Computed properties of TaNbB2 (Cc)

TaNbB2 was derived from TaNbB2 (Amm2; itself made from TaB by substitution) by rearranging the Nb and Ta atoms into a pattern of space group Cc.

We optimised the atoms and lattice with plane-wave PBEsol in GPAW, keeping the symmetry. For comparison we relaxed it with the machine-learned potential PET-OMat-S.

Computing times, on virtual CPUs of a shared server
Method | k-points | One run
PBEsol (GPAW) | 6×6×5 | 2.8 min on 6 CPUs
rSCAN (VASP) | 6×6×5 | not given
PET-OMat-S | n/a | under 1 s on 1 CPU
One run is the wall time to compute the 16-atom cell from scratch, at fixed geometry with those k-points, plus any analysis of its bands, orbitals and charges, which differs between methods.

The density of states is a broadened average over interpolated bands, and can be 20% or more from the value at the Fermi level itself. The k-mesh alone can make changes of about 3% in the density of states, so its trend here is hardly resolved.

Formation energy (eV/atom): PBEsol gives −0.866, PET-OMat-S gives −0.786
Volume per atom (Å³): PBEsol gives 11.15, PET-OMat-S gives 11.47
Bulk modulus (GPa): PET-OMat-S gives 269
Density of states within 0.4 eV of E_F (states/eV per atom): PBEsol gives 0.22

It has no band gap in PBEsol, and the states at the Fermi level are mainly Nb d and Ta d.

At 0 K, PET-OMat-S finds no imaginary vibration at the zone centre.

The crystal is monoclinic (Cc). Its primitive cell in fractional coordinates:
a, b, c = 5.598, 5.598, 6.542 Å; α, β, γ = 106.98°, 106.98°, 68.43°
B 0.3094 0.8095 0.7797
B 0.3095 0.8094 0.2797
B 0.8097 0.3097 0.7798
B 0.8097 0.3097 0.2798
B 0.4403 0.4412 0.7204
B 0.4396 0.4404 0.22
B 0.9404 0.9396 0.72
B 0.9412 0.9403 0.2204
Nb 0.6046 0.1046 0.9274
Nb 0.6046 0.1046 0.4274
Nb 0.1456 0.1454 0.5727
Nb 0.6454 0.6456 0.0727
Ta 0.1042 0.6042 0.9272
Ta 0.1042 0.6042 0.4272
Ta 0.1457 0.1454 0.0727
Ta 0.6454 0.6457 0.5727